Relaxed structures: BaMg2AuZn

Superlattices of BaMg2AuZn and BaMg2AuCd were built with (001) interfaces. Each has n planes of Zn and then n of Cd, and n was varied. Each stands free: its atoms and lattice relaxed, so the two kinds of layer share one in-plane lattice. The two pure crystals are given unstrained, in the same structure.

BaMg2AuZn (I4mm), relaxed in r2SCAN (our DFT code):
{"group": "I4mm", "cell": {"a": 4.561, "c": 12.265}, "sites": [["Au", "2a", 0, 0, 0.3849], ["Ba", "2a", 0, 0, 0.9996], ["Mg", "4b", 0, 0.5, 0.2518], ["Zn", "2a", 0, 0, 0.611]]}

BaMg2AuZn (I4mm), relaxed in PBEsol (VASP):
{"group": "I4mm", "cell": {"a": 4.516, "c": 12.113}, "sites": [["Au", "2a", 0, 0, 0.3868], ["Ba", "2a", 0, 0, 0.9996], ["Mg", "4b", 0, 0.5, 0.2518], ["Zn", "2a", 0, 0, 0.609]]}

BaMg2AuZn (I4mm), relaxed in HSE06 (our DFT code):
{"group": "I4mm", "cell": {"a": 4.598, "c": 12.362}, "sites": [["Au", "2a", 0, 0, 0.3846], ["Ba", "2a", 0, 0, 0.9995], ["Mg", "4b", 0, 0.5, 0.2527], ["Zn", "2a", 0, 0, 0.6095]]}

BaMg2AuZn (I4mm), relaxed in HSEsol+SOC (our DFT code):
{"group": "I4mm", "cell": {"a": 4.554, "c": 12.087}, "sites": [["Au", "2a", 0, 0, 0.3852], ["Ba", "2a", 0, 0, 0.9998], ["Mg", "4b", 0, 0.5, 0.2535], ["Zn", "2a", 0, 0, 0.6069]]}

Ba2Mg4Au2ZnCd (P4mm), 1 + 1 superlattice, relaxed in PBEsol (VASP):
{"group": "P4mm", "cell": {"a": 4.536, "c": 12.407}, "sites": [["Au", "1a", 0, 0, 0.3919], ["Au", "1b", 0.5, 0.5, 0.8769], ["Ba", "1a", 0, 0, 0.9908], ["Ba", "1b", 0.5, 0.5, 0.5024], ["Cd", "1b", 0.5, 0.5, 0.1095], ["Mg", "2c", 0, 0.5, 0.2611], ["Mg", "2c", 0, 0.5, 0.7479], ["Zn", "1a", 0, 0, 0.6084]]}

Ba2Mg4Au2ZnCd (P4mm), 1 + 1 superlattice, relaxed in HSE06 (our DFT code):
{"group": "P4mm", "cell": {"a": 4.623, "c": 12.614}, "sites": [["Au", "1a", 0, 0, 0.3897], ["Au", "1b", 0.5, 0.5, 0.8755], ["Ba", "1a", 0, 0, 0.9913], ["Ba", "1b", 0.5, 0.5, 0.5023], ["Cd", "1b", 0.5, 0.5, 0.1097], ["Mg", "2c", 0, 0.5, 0.2615], ["Mg", "2c", 0, 0.5, 0.7491], ["Zn", "1a", 0, 0, 0.6083]]}

Ba2Mg4Au2ZnCd (P4mm), 1 + 1 superlattice, relaxed in HSEsol+SOC (our DFT code):
{"group": "P4mm", "cell": {"a": 4.575, "c": 12.341}, "sites": [["Au", "1a", 0, 0, 0.3898], ["Au", "1b", 0.5, 0.5, 0.8761], ["Ba", "1a", 0, 0, 0.9921], ["Ba", "1b", 0.5, 0.5, 0.5023], ["Cd", "1b", 0.5, 0.5, 0.1081], ["Mg", "2c", 0, 0.5, 0.2619], ["Mg", "2c", 0, 0.5, 0.75], ["Zn", "1a", 0, 0, 0.6059]]}

Ba2Mg4Au2ZnCd (P4mm), 2 + 2 superlattice, relaxed in r2SCAN (our DFT code):
{"group": "P4mm", "cell": {"a": 4.556, "c": 25.414}, "sites": [["Au", "1a", 0, 0, 0.1913], ["Au", "1a", 0, 0, 0.6923], ["Au", "1b", 0.5, 0.5, 0.449], ["Au", "1b", 0.5, 0.5, 0.9347], ["Ba", "1a", 0, 0, 0.5043], ["Ba", "1a", 0, 0, 0.992], ["Ba", "1b", 0.5, 0.5, 0.2488], ["Ba", "1b", 0.5, 0.5, 0.7475], ["Cd", "1a", 0, 0, 0.3087], ["Cd", "1b", 0.5, 0.5, 0.0519], ["Mg", "2c", 0, 0.5, 0.1274], ["Mg", "2c", 0, 0.5, 0.384], ["Mg", "2c", 0, 0.5, 0.6271], ["Mg", "2c", 0, 0.5, 0.8705], ["Zn", "1a", 0, 0, 0.8013], ["Zn", "1b", 0.5, 0.5, 0.5581]]}

Ba2Mg4Au2ZnCd (P4mm), 2 + 2 superlattice, relaxed in PBEsol (VASP):
{"group": "P4mm", "cell": {"a": 4.512, "c": 25.084}, "sites": [["Au", "1a", 0, 0, 0.1924], ["Au", "1a", 0, 0, 0.6931], ["Au", "1b", 0.5, 0.5, 0.4497], ["Au", "1b", 0.5, 0.5, 0.9358], ["Ba", "1a", 0, 0, 0.5042], ["Ba", "1a", 0, 0, 0.9919], ["Ba", "1b", 0.5, 0.5, 0.2486], ["Ba", "1b", 0.5, 0.5, 0.7474], ["Cd", "1a", 0, 0, 0.308], ["Cd", "1b", 0.5, 0.5, 0.0513], ["Mg", "2c", 0, 0.5, 0.1274], ["Mg", "2c", 0, 0.5, 0.3839], ["Mg", "2c", 0, 0.5, 0.6272], ["Mg", "2c", 0, 0.5, 0.8706], ["Zn", "1a", 0, 0, 0.8005], ["Zn", "1b", 0.5, 0.5, 0.5571]]}

Ba2Mg4Au2ZnCd (P4mm), 2 + 2 superlattice, relaxed in HSE06 (our DFT code):
{"group": "P4mm", "cell": {"a": 4.584, "c": 25.644}, "sites": [["Au", "1a", 0, 0, 0.1917], ["Au", "1a", 0, 0, 0.6923], ["Au", "1b", 0.5, 0.5, 0.4486], ["Au", "1b", 0.5, 0.5, 0.9354], ["Ba", "1a", 0, 0, 0.5038], ["Ba", "1a", 0, 0, 0.9921], ["Ba", "1b", 0.5, 0.5, 0.2485], ["Ba", "1b", 0.5, 0.5, 0.7474], ["Cd", "1a", 0, 0, 0.308], ["Cd", "1b", 0.5, 0.5, 0.0517], ["Mg", "2c", 0, 0.5, 0.1277], ["Mg", "2c", 0, 0.5, 0.3839], ["Mg", "2c", 0, 0.5, 0.6275], ["Mg", "2c", 0, 0.5, 0.8712], ["Zn", "1a", 0, 0, 0.8007], ["Zn", "1b", 0.5, 0.5, 0.5571]]}

Ba2Mg4Au2ZnCd (P4mm), 2 + 2 superlattice, relaxed in HSEsol+SOC (our DFT code):
{"group": "P4mm", "cell": {"a": 4.533, "c": 25.139}, "sites": [["Au", "1a", 0, 0, 0.192], ["Au", "1a", 0, 0, 0.6924], ["Au", "1b", 0.5, 0.5, 0.4488], ["Au", "1b", 0.5, 0.5, 0.9356], ["Ba", "1a", 0, 0, 0.504], ["Ba", "1a", 0, 0, 0.9922], ["Ba", "1b", 0.5, 0.5, 0.2487], ["Ba", "1b", 0.5, 0.5, 0.7477], ["Cd", "1a", 0, 0, 0.3071], ["Cd", "1b", 0.5, 0.5, 0.0506], ["Mg", "2c", 0, 0.5, 0.128], ["Mg", "2c", 0, 0.5, 0.3843], ["Mg", "2c", 0, 0.5, 0.6279], ["Mg", "2c", 0, 0.5, 0.8716], ["Zn", "1a", 0, 0, 0.7993], ["Zn", "1b", 0.5, 0.5, 0.5558]]}

BaMg2AuCd (I4mm), relaxed in PBEsol (VASP):
{"group": "I4mm", "cell": {"a": 4.57, "c": 12.613}, "sites": [["Au", "2a", 0, 0, 0.3813], ["Ba", "2a", 0, 0, 0.9943], ["Cd", "2a", 0, 0, 0.6097], ["Mg", "4b", 0, 0.5, 0.2569]]}

BaMg2AuCd (I4mm), relaxed in HSE06 (our DFT code):
{"group": "I4mm", "cell": {"a": 4.657, "c": 12.809}, "sites": [["Au", "2a", 0, 0, 0.3795], ["Ba", "2a", 0, 0, 0.9943], ["Cd", "2a", 0, 0, 0.6102], ["Mg", "4b", 0, 0.5, 0.2575]]}

BaMg2AuCd (I4mm), relaxed in HSEsol+SOC (our DFT code):
{"group": "I4mm", "cell": {"a": 4.605, "c": 12.547}, "sites": [["Au", "2a", 0, 0, 0.3801], ["Ba", "2a", 0, 0, 0.9947], ["Cd", "2a", 0, 0, 0.6083], ["Mg", "4b", 0, 0.5, 0.2579]]}
